Magnetic moments of Gd4Ni2Sn5 (C2/m)

The starting structure is that of Ce4Co2Sn5 (C2/m), with Ce replaced by Gd, and Co replaced by Ni.

Method
VASP relaxed the atoms and the lattice in PBE+U, with PBE PAW potentials (Ni_pv, Sn_d, Gd), a 520 eV cutoff, Gaussian smearing of 0.1 eV, U = 6 eV on Gd f and 6×6×6 k-points along the computed cell's own vectors. The spins are collinear and spin–orbit coupling is left out, so no moment has an orbital part. An atom's moment is the part within a sphere round it, so the atoms' moments needn't add up to the cell's. In a test, a search of spin orders like the one below ended with antiparallel spins for three in four known antiferromagnets, and with parallel ones for seven in eight ferromagnets.

Computing times, on virtual CPUs of a shared Intel Xeon server
Method | k-points | Work | Runs | Total CPU time
PBE+U (VASP) | 6×6×6 | 1 cell of 11 atoms, relaxed | 5 | 34 h
A total includes any relaxation, mostly from another method's geometry, and further runs for band edges, spin states, other properties or references, whose cells and meshes can differ.

The PBE+U formation energy is against the pure elements, each relaxed by the same method, and has no fitted corrections. In a test on known compounds, such values lay typically 0.05 eV per atom from measured enthalpies, and over 0.18 in one case of ten. It doesn't show whether the crystal is stable against other compounds.

Structure
The crystal is monoclinic, C2/m (No. 12), with a = 14.130 Å, b = 4.469 Å, c = 10.812 Å, β = 129.0°. These and the sites are of the conventional cell, and the computed one has 11 atoms.

Element | Site | Position | Spin moment in PBE+U (μB)
Ni | 4i | 0.2316, 0, 0.6418 | −0.04
Sn | 4i | 0.6266, 0, 0.0501 | −0.04
Sn | 2c | 0, 0, 1/2 | −0.03
Sn | 4i | 0.3514, 0, 0.5256 | −0.03
Gd | 4i | 0.0627, 0, 0.2178 | 6.93
Gd | 4i | 0.3316, 0, 0.2123 | 6.95

Results
Net spin moment of the 11-atom cell: PBE+U gives 28.84 μB
Formation energy: PBE+U gives −0.647 eV/atom
Volume: PBE+U gives 24.13 Å³ per atom

In PBE+U the state given has parallel spins, and no gap or one of under 0.1 eV. Its spins started with sizes of 1.5 μB on Ni and 7 μB on Gd. The crystal was first relaxed from a start with the spin of Gd opposed to those of the 3d metals, and two other patterns of signs were then tried at that geometry. The first state is the one given. The nearest other had antiparallel spins that cancel, and lay within 1 meV per atom of Gd of it, above or below. So small a difference leaves the true order open. The relaxation kept the symmetry of the atoms and their starting spins. Any distortions of under 0.02 Å were then averaged out.